Relaxed structures: Pb2ZrTiO6

In Pb2ZrTiO6, every Ti atom was replaced by Ru, Sn or Hf. Each began in the structure of Pb2ZrTiO6, and the atoms and the lattice relaxed within its symmetry.

Pb2ZrSnO6 (P4mm), unstable to distortion according to a learned potential, relaxed in PBE (VASP):
{"group": "P4mm", "cell": {"a": 5.863, "c": 4.244}, "sites": [["O", "1a", 0, 0, 0.9712], ["O", "1b", 0.5, 0.5, 0.9734], ["O", "4d", 0.2512, 0.2512, 0.5056], ["Pb", "2c", 0, 0.5, 0.8785], ["Sn", "1b", 0.5, 0.5, 0.4556], ["Zr", "1a", 0, 0, 0.4403]]}

Pb2ZrHfO6 (P4mm), held on the lattice of Pb2ZrTiO6, relaxed in PBE (VASP):
{"group": "P4mm", "cell": {"a": 5.673, "c": 4.432}, "sites": [["Hf", "1b", 0.5, 0.5, 0.4237], ["O", "1a", 0, 0, 0.9763], ["O", "1b", 0.5, 0.5, 0.9808], ["O", "4d", 0.2511, 0.2511, 0.5183], ["Pb", "2c", 0, 0.5, 0.8727], ["Zr", "1a", 0, 0, 0.4203]]}
